Relaxed structures: MgCoB

Films of MgCoB were cut with (100) or (101) faces. Each has the bulk's composition, and bare surfaces. Indices refer to the conventional cell of the ordered crystal (P4/nmm). The in-plane lattice was held at the bulk's, and all atoms relaxed.

The (100) surface of MgCoB (P4/nmm), 10.5 Å film, relaxed in r2SCAN:
18
Lattice="3.4966 0 0 0 5.6657 0 0 0 21.7261" pbc="T T F"
Mg 1.748 1.921 6.46
Co 0 5.466 6.562
B 1.748 4.58 6.664
B 0 0.986 8.191
Mg 0 3.647 8.306
Co 1.748 5.647 8.265
Mg 1.748 1.924 10.008
B 1.748 4.666 10.013
Co 0 5.663 9.979
Co 1.748 0.002 11.747
B 0 1 11.713
Mg 0 3.742 11.718
Mg 1.748 2.019 13.42
Co 0 0.019 13.461
B 1.748 4.68 13.535
B 0 1.086 15.062
Co 1.748 0.2 15.164
Mg 0 3.744 15.266

The (100) surface of MgCoB (P4/nmm), 10.5 Å film, relaxed in PBEsol:
18
Lattice="3.4904 0 0 0 5.6282 0 0 0 21.7261" pbc="T T F"
Mg 1.745 1.918 6.447
Co 0 5.438 6.568
B 1.745 4.555 6.664
B 0 0.988 8.199
Mg 0 3.613 8.302
Co 1.745 5.615 8.271
Mg 1.745 1.927 10.009
B 1.745 4.625 10.013
Co 0 5.627 9.981
Co 1.745 0.002 11.745
B 0 1.003 11.713
Mg 0 3.701 11.718
Mg 1.745 2.016 13.424
Co 0 0.013 13.455
B 1.745 4.64 13.528
B 0 1.073 15.062
Co 1.745 0.19 15.158
Mg 0 3.71 15.279

The (101) surface of MgCoB (P4/nmm), 11.9 Å film, relaxed in r2SCAN:
24
Lattice="6.6578 0 0 0 3.4966 0 0 0 24.4241" pbc="T T F"
B 4.938 0 6.637
Co 5.584 1.748 6.981
Mg 3.108 1.748 7.395
Mg 0.639 0 7.961
Co 4.779 0 8.526
B 5.643 1.748 9.009
B 3.031 0 9.46
Co 3.868 1.748 9.973
Mg 1.297 1.748 10.438
Mg 5.525 0 11.006
Co 2.942 0 11.456
B 3.788 1.748 11.977
B 1.204 0 12.447
Co 2.05 1.748 12.968
Mg 6.125 1.748 13.418
Mg 3.695 0 13.986
Co 1.124 0 14.451
B 1.962 1.748 14.964
B 6.007 0 15.415
Co 0.214 1.748 15.898
Mg 4.354 1.748 16.464
Mg 1.884 0 17.029
Co 6.066 0 17.443
B 0.054 1.748 17.787

The (101) surface of MgCoB (P4/nmm), 11.9 Å film, relaxed in PBEsol:
24
Lattice="6.6226 0 0 0 3.4904 0 0 0 24.4241" pbc="T T F"
B 4.961 0 6.655
Co 5.611 1.745 7.011
Mg 3.128 1.745 7.388
Mg 0.682 0 7.988
Co 4.779 0 8.542
B 5.647 1.745 9.035
B 3.016 0 9.455
Co 3.857 1.745 9.977
Mg 1.287 1.745 10.441
Mg 5.513 0 11.018
Co 2.929 0 11.456
B 3.776 1.745 11.978
B 1.19 0 12.446
Co 2.037 1.745 12.969
Mg 6.076 1.745 13.406
Mg 3.679 0 13.983
Co 1.108 0 14.447
B 1.95 1.745 14.969
B 5.942 0 15.389
Co 0.187 1.745 15.882
Mg 4.284 1.745 16.436
Mg 1.838 0 17.036
Co 5.978 0 17.413
B 0.005 1.745 17.769
